Relaxed structures: PdNi6Au3Sn2

In PdNi6Au3Sn2, every Au atom was replaced by Co or In. Each began in the structure of PdNi6Au3Sn2, and the atoms and the lattice relaxed within its symmetry.

PdNi6Au3Sn2 (P-3m1), relaxed in PBEsol (VASP):
{"group": "P-3m1", "cell": {"a": 4.269, "c": 10.502}, "sites": [["Au", "1b", 0, 0, 0.5], ["Au", "2d", "1/3", "2/3", 0.8449], ["Ni", "2c", 0, 0, 0.249], ["Ni", "2d", "1/3", "2/3", 0.0868], ["Ni", "2d", "1/3", "2/3", 0.5894], ["Pd", "1a", 0, 0, 0], ["Sn", "2d", "1/3", "2/3", 0.3319]]}

PdNi6Co3Sn2 (P-3m1), spin-polarized, unstable to distortion according to a learned potential, relaxed in r2SCAN (VASP):
{"group": "P-3m1", "cell": {"a": 4.142, "c": 10.224}, "sites": [["Co", "1b", 0, 0, 0.5], ["Co", "2d", "1/3", "2/3", 0.846], ["Ni", "2c", 0, 0, 0.2465], ["Ni", "2d", "1/3", "2/3", 0.0871], ["Ni", "2d", "1/3", "2/3", 0.5881], ["Pd", "1a", 0, 0, 0], ["Sn", "2d", "1/3", "2/3", 0.337]]}

PdNi6In3Sn2 (P-3m1), relaxed in r2SCAN (VASP):
{"group": "P-3m1", "cell": {"a": 4.351, "c": 10.869}, "sites": [["In", "1b", 0, 0, 0.5], ["In", "2d", "1/3", "2/3", 0.8605], ["Ni", "2c", 0, 0, 0.2535], ["Ni", "2d", "1/3", "2/3", 0.1021], ["Ni", "2d", "1/3", "2/3", 0.5987], ["Pd", "1a", 0, 0, 0], ["Sn", "2d", "1/3", "2/3", 0.3345]]}

PdNi6Co3Sn2 (P-3m1), held on the lattice of PdNi6Au3Sn2, spin-polarized, relaxed in PBEsol (VASP):
{"group": "P-3m1", "cell": {"a": 4.269, "c": 10.503}, "sites": [["Co", "1b", 0, 0, 0.5], ["Co", "2d", "1/3", "2/3", 0.8591], ["Ni", "2c", 0, 0, 0.2476], ["Ni", "2d", "1/3", "2/3", 0.0931], ["Ni", "2d", "1/3", "2/3", 0.5994], ["Pd", "1a", 0, 0, 0], ["Sn", "2d", "1/3", "2/3", 0.3434]]}

PdNi6Co3Sn2 (P-3m1), held on the lattice of PdNi6Au3Sn2, spin-polarized, relaxed in r2SCAN (VASP):
{"group": "P-3m1", "cell": {"a": 4.295, "c": 10.568}, "sites": [["Co", "1b", 0, 0, 0.5], ["Co", "2d", "1/3", "2/3", 0.8476], ["Ni", "2c", 0, 0, 0.2479], ["Ni", "2d", "1/3", "2/3", 0.0849], ["Ni", "2d", "1/3", "2/3", 0.5841], ["Pd", "1a", 0, 0, 0], ["Sn", "2d", "1/3", "2/3", 0.3322]]}
